Tetragonal LaCuBi2 from first principles

This crystal was modelled from LaPdBi2 (P4/nmm) by replacing Pd by Cu.

How was it computed?
r2SCAN: meta-GGA DFT, gave the structure
HSE06: hybrid DFT, relaxed for itself
PBEsol: plane-wave DFT, relaxed for itself
PET-OMat-S: machine-learned potential, relaxed for itself

Computing times, on virtual CPUs of a shared AMD EPYC server
Method | k-points | One run
r2SCAN | 8×8×4 | 61 s on 1 CPU
PBEsol | 8×8×4 | 49 s on 1 CPU
r2SCAN+SOC | 8×8×4 | 67 s on 2 CPUs
HSE06 | 7×7×3 | 38 s on 6 CPUs
PET-OMat-S | n/a | under 1 s on 1 CPU
One run is the wall time to compute the 8-atom cell from scratch, at fixed geometry with those k-points, plus any analysis of its bands, orbitals and charges, which differs between methods.

HSE06 tends to make a metal's bands too wide and its moments too large, so a GGA is often nearer to measurement. The density of states is a broadened average over interpolated bands, and can be 20% or more from the value at the Fermi level itself.

Where are the atoms?
The crystal is tetragonal (P4/nmm). Its primitive cell in extended XYZ format, in Å:
8
Lattice="4.5927 0 0 0 4.5927 0 0 0 10.1883" pbc="T T T"
Cu 0 0 0
Cu 2.296 2.296 0
La 2.296 0 2.43
La 0 2.296 7.758
Bi 0 0 5.094
Bi 2.296 2.296 5.094
Bi 2.296 0 8.669
Bi 0 2.296 1.519

What does the calculation predict?
Property | Method and value
Formation energy (eV/atom) | r2SCAN gives −0.632, HSE06 gives −0.707, PBEsol gives −0.578, PET-OMat-S gives −0.523
Volume per atom (Å³) | r2SCAN gives 26.86, HSE06 gives 26.67, PBEsol gives 25.68, PET-OMat-S gives 26.96
Bulk modulus (GPa) | HSE06 gives 61, PBEsol gives 65
Density of states at E_F (states/eV per atom) | r2SCAN gives 0.35, HSE06 gives 0.29, PBEsol gives 0.36
Shear modulus (GPa) | HSE06 gives 29, PBEsol gives 31
Debye temperature from elasticity (K) | HSE06 gives 194, PBEsol gives 199

It has no band gap in r2SCAN. It has none in HSE06 either. With 10×10×5 k-points in place of 8×8×4, r2SCAN gives a density of states at E_F of 0.31 states/eV per atom.

What is known of its stability?
At 0 K, r2SCAN finds no imaginary vibration at the zone centre, though PET-OMat-S finds almost no stiffness against one strain.